Relaxed structures: Ta2VO6

In Ta2VO6, one Ta atom in 8 was replaced by Mg or Te. All runs used one cell of 36 atoms, in which the atoms and the lattice relaxed.

Mg substituting for Ta in Ta2VO6 (P42/mnm), 1 in 8, spin-polarized, not the ground state, relaxed in r2SCAN:
36
Lattice="-4.6967 4.6967 0 -4.7174 -4.7174 0 4.7071 0.0103 9.1579" pbc="T T T"
V 0 0 0.069
O -0.977 0.977 1.435
O -3.719 3.719 1.435
O -3.778 -0.939 1.555
O -5.636 0.918 1.555
Ta -2.348 2.348 1.564
Ta -2.359 -2.359 1.692
O -3.285 -3.285 3.014
O -6.116 -1.42 3.034
O -1.432 -1.432 3.014
Ta -4.707 -0.01 3.017
Mg 0 0 2.987
O -3.298 1.399 3.034
V -2.359 -2.359 4.581
O -3.808 -0.909 4.579
O -5.606 0.888 4.579
V -2.348 2.348 4.611
O 0.957 -0.957 4.663
O -0.957 0.957 4.663
Ta 0 0 5.977
Ta -4.707 -0.01 6.136
O -1.415 -1.415 6.174
O -3.301 1.396 6.154
O 1.415 1.415 6.174
O -1.396 3.301 6.154
O -0.947 -3.771 7.589
Ta -2.359 -2.359 7.624
O -3.771 -0.947 7.589
O 0.946 -0.946 7.584
O -0.946 0.946 7.584
Ta -2.348 2.348 7.687
O -1.443 -1.443 9.127
V 0 0 9.11
O -3.268 1.428 9.144
O 1.443 1.443 9.127
O -1.428 3.268 9.144

Mg substituting for Ta in Ta2VO6 (P42/mnm), 1 in 8, spin-polarized, not the ground state, relaxed in PBEsol:
36
Lattice="-4.6938 4.6938 0 -4.7205 -4.7205 0 4.7071 0.0134 9.0299" pbc="T T T"
V 0 0 0.068
O -0.968 0.968 1.39
O -3.726 3.726 1.39
O -3.773 -0.947 1.496
O -5.641 0.921 1.496
Ta -2.347 2.347 1.545
Ta -2.36 -2.36 1.652
O -3.285 -3.285 3.003
O -6.113 -1.419 3.013
O -1.436 -1.436 3.003
Ta -4.707 -0.013 2.967
Mg 0 0 2.954
O -3.301 1.393 3.013
V -2.36 -2.36 4.513
O -3.792 -0.929 4.519
O -5.622 0.902 4.519
V -2.347 2.347 4.53
O 0.969 -0.969 4.604
O -0.969 0.969 4.604
Ta 0 0 5.902
O -3.3 1.394 6.046
O -1.394 3.3 6.046
O -1.419 -1.419 6.056
Ta -4.707 -0.013 6.059
O 1.419 1.419 6.056
O -0.951 -3.77 7.517
Ta -2.36 -2.36 7.506
O -3.77 -0.951 7.517
O 0.935 -0.935 7.509
O -0.935 0.935 7.509
Ta -2.347 2.347 7.558
O -1.429 -1.429 9.007
V 0 0 8.995
O -3.276 1.418 9.012
O 1.429 1.429 9.007
O -1.418 3.276 9.012

Te substituting for Ta in Ta2VO6 (P42/mnm), 1 in 8, spin-polarized, not the ground state, relaxed in r2SCAN:
36
Lattice="-4.748 4.748 0 -4.7716 -4.7716 0 4.7598 0.0118 9.2569" pbc="T T T"
O -6.241 -1.493 0.007
V -4.76 -0.012 0.005
O -3.279 1.469 0.007
Ta -2.386 -2.386 1.517
O -0.959 0.959 1.467
Ta -2.374 2.374 1.545
O -3.789 3.789 1.467
O -3.808 -0.964 1.608
O -5.712 0.94 1.608
O -3.289 -3.289 2.991
O -1.483 -1.483 2.991
O -6.189 -1.441 3.008
Ta -4.76 -0.012 3.041
Te 0 0 2.99
O -3.331 1.417 3.008
V -2.386 -2.386 4.639
O -3.863 -0.909 4.612
O -5.657 0.885 4.612
V -2.374 2.374 4.666
O 0.96 -0.96 4.857
O -0.96 0.96 4.857
Ta -4.76 -0.012 6.166
Ta 0 0 6.191
O -1.427 -1.427 6.281
O -3.349 1.399 6.263
O 1.427 1.427 6.281
O -1.399 3.349 6.263
O -0.978 -3.794 7.603
O -3.794 -0.978 7.603
Ta -2.386 -2.386 7.682
O 0.966 -0.966 7.736
O -0.966 0.966 7.736
Ta -2.374 2.374 7.68
V -4.76 -0.012 9.151
O -3.285 1.463 9.244
O -1.463 3.285 9.244

Te substituting for Ta in Ta2VO6 (P42/mnm), 1 in 8, spin-polarized, not the ground state, relaxed in PBEsol:
36
Lattice="-4.7448 4.7448 0 -4.7663 -4.7663 0 4.7555 0.0107 9.1183" pbc="T T T"
O -6.215 -1.47 0.003
V -4.756 -0.011 0.013
O -3.296 1.449 0.003
O -0.962 0.962 1.392
O -3.782 3.782 1.392
Ta -2.383 -2.383 1.497
Ta -2.372 2.372 1.528
O -3.801 -0.965 1.557
O -5.71 0.943 1.557
O -3.277 -3.277 3.003
O -1.49 -1.49 3.003
O -6.187 -1.442 3.003
Ta -4.756 -0.011 2.994
Te 0 0 2.972
O -3.324 1.421 3.003
O -3.839 -0.927 4.543
O -5.672 0.905 4.543
V -2.383 -2.383 4.594
V -2.372 2.372 4.59
O 0.969 -0.969 4.757
O -0.969 0.969 4.757
O -1.421 -1.421 6.148
Ta -4.756 -0.011 6.079
Ta 0 0 6.121
O -3.342 1.402 6.132
O 1.421 1.421 6.148
O -1.402 3.342 6.132
O -0.978 -3.789 7.516
O -3.789 -0.978 7.516
Ta -2.372 2.372 7.55
Ta -2.383 -2.383 7.572
O 0.961 -0.961 7.643
O -0.961 0.961 7.643
V -4.756 -0.011 9.002
O -3.3 1.445 9.109
O -1.445 3.3 9.109
